Relaxed structures: GeSi2

One point defect at a time was put into strained GeSi2: Ge vacancy; Si-on-Ge antisite. The perfect cell has 24 atoms. Its lattice was held, and the atoms relaxed.

GeSi2 (P-3m1), under +1% of biaxial strain in the (0001) plane ({111} on the underlying cubic axes), relaxed in LDA (VASP):
{"group": "P-3m1", "cell": {"a": 3.934, "c": 9.44}, "sites": [["Ge", "2c", 0, 0, 0.3701], ["Si", "2d", "1/3", "2/3", 0.7129], ["Si", "2d", "1/3", "2/3", 0.961]]}

GeSi2 (P-3m1), under +1% of biaxial strain in the (0001) plane ({111} on the underlying cubic axes), relaxed in rSCAN (VASP):
{"group": "P-3m1", "cell": {"a": 3.934, "c": 9.513}, "sites": [["Ge", "2c", 0, 0, 0.3704], ["Si", "2d", "1/3", "2/3", 0.7134], ["Si", "2d", "1/3", "2/3", 0.9605]]}

A neutral Ge vacancy in GeSi2 (P-3m1), under +1% of biaxial strain in the (0001) plane ({111} on the underlying cubic axes), 24-atom cell, relaxed in PBEsol (GPAW):
{"group": "P3m1", "cell": {"a": 7.868, "c": 9.513}, "sites": [["Ge", "1a", 0, 0, 0.4179], ["Ge", "3d", 0.002, 0.501, 0.3675], ["Ge", "3d", 0.5001, 0.0001, 0.6278], ["Si", "1b", "1/3", "2/3", 0.7163], ["Si", "1b", "1/3", "2/3", 0.9695], ["Si", "1c", "2/3", "1/3", 0.0298], ["Si", "1c", "2/3", "1/3", 0.2829], ["Si", "3d", 0.1607, 0.3214, 0.2955], ["Si", "3d", 0.1637, 0.3273, 0.0429], ["Si", "3d", 0.3174, 0.1587, 0.6995], ["Si", "3d", 0.3289, 0.1645, 0.9516]]}

A neutral Ge vacancy in GeSi2 (P-3m1), under +1% of biaxial strain in the (0001) plane ({111} on the underlying cubic axes), 24-atom cell, relaxed in LDA (VASP):
{"group": "P3m1", "cell": {"a": 7.868, "c": 9.44}, "sites": [["Ge", "1a", 0, 0, 0.4177], ["Ge", "3d", 0.002, 0.501, 0.3671], ["Ge", "3d", 0.5, 0, 0.6281], ["Si", "1b", "1/3", "2/3", 0.7159], ["Si", "1b", "1/3", "2/3", 0.9698], ["Si", "1c", "2/3", "1/3", 0.0298], ["Si", "1c", "2/3", "1/3", 0.2834], ["Si", "3d", 0.161, 0.322, 0.2958], ["Si", "3d", 0.1637, 0.3273, 0.0426], ["Si", "3d", 0.3191, 0.1596, 0.6991], ["Si", "3d", 0.329, 0.1645, 0.9519]]}

A neutral Ge vacancy in GeSi2 (P-3m1), under +1% of biaxial strain in the (0001) plane ({111} on the underlying cubic axes), 24-atom cell, relaxed in rSCAN (VASP):
{"group": "P3m1", "cell": {"a": 7.868, "c": 9.513}, "sites": [["Ge", "1a", 0, 0, 0.4027], ["Ge", "3d", 0.0032, 0.5016, 0.3657], ["Ge", "3d", 0.0043, 0.5022, 0.624], ["Si", "1b", "1/3", "2/3", 0.7167], ["Si", "1b", "1/3", "2/3", 0.9658], ["Si", "1c", "2/3", "1/3", 0.0394], ["Si", "1c", "2/3", "1/3", 0.2878], ["Si", "3d", 0.1615, 0.3231, 0.2909], ["Si", "3d", 0.1649, 0.3299, 0.041], ["Si", "3d", 0.3326, 0.1663, 0.9565], ["Si", "3d", 0.3409, 0.1705, 0.7078]]}

A neutral Si-on-Ge antisite in GeSi2 (P-3m1), under +1% of biaxial strain in the (0001) plane ({111} on the underlying cubic axes), 24-atom cell, relaxed in PBEsol (GPAW):
{"group": "P3m1", "cell": {"a": 7.868, "c": 9.513}, "sites": [["Ge", "1a", 0, 0, 0.3749], ["Ge", "3d", 0, 0.5, 0.6294], ["Ge", "3d", 0.5, 0, 0.3703], ["Si", "1a", 0, 0, 0.6297], ["Si", "1b", "1/3", "2/3", 0.7137], ["Si", "1b", "1/3", "2/3", 0.9616], ["Si", "1c", "2/3", "1/3", 0.0377], ["Si", "1c", "2/3", "1/3", 0.2857], ["Si", "3d", 0.1662, 0.3324, 0.2875], ["Si", "3d", 0.1664, 0.3328, 0.04], ["Si", "3d", 0.329, 0.1645, 0.7119], ["Si", "3d", 0.3326, 0.1663, 0.9598]]}

A neutral Si-on-Ge antisite in GeSi2 (P-3m1), under +1% of biaxial strain in the (0001) plane ({111} on the underlying cubic axes), 24-atom cell, relaxed in LDA (VASP):
{"group": "P3m1", "cell": {"a": 7.868, "c": 9.44}, "sites": [["Ge", "1a", 0, 0, 0.3745], ["Ge", "3d", 0, 0.5, 0.6298], ["Ge", "3d", 0.5, 0, 0.3699], ["Si", "1a", 0, 0, 0.6299], ["Si", "1b", "1/3", "2/3", 0.7133], ["Si", "1b", "1/3", "2/3", 0.9619], ["Si", "1c", "2/3", "1/3", 0.0374], ["Si", "1c", "2/3", "1/3", 0.2861], ["Si", "3d", 0.1662, 0.3324, 0.2879], ["Si", "3d", 0.1664, 0.3328, 0.0397], ["Si", "3d", 0.329, 0.1645, 0.7116], ["Si", "3d", 0.3326, 0.1663, 0.9601]]}

A neutral Si-on-Ge antisite in GeSi2 (P-3m1), under +1% of biaxial strain in the (0001) plane ({111} on the underlying cubic axes), 24-atom cell, relaxed in rSCAN (VASP):
{"group": "P3m1", "cell": {"a": 7.868, "c": 9.513}, "sites": [["Ge", "1a", 0, 0, 0.3748], ["Ge", "3d", 0.0001, 0.5, 0.6295], ["Ge", "3d", 0.5, 0, 0.3702], ["Si", "1a", 0, 0, 0.6297], ["Si", "1b", "1/3", "2/3", 0.7137], ["Si", "1b", "1/3", "2/3", 0.9614], ["Si", "1c", "2/3", "1/3", 0.0379], ["Si", "1c", "2/3", "1/3", 0.2857], ["Si", "3d", 0.1662, 0.3325, 0.2875], ["Si", "3d", 0.1664, 0.3328, 0.0401], ["Si", "3d", 0.329, 0.1645, 0.712], ["Si", "3d", 0.3325, 0.1663, 0.9597]]}
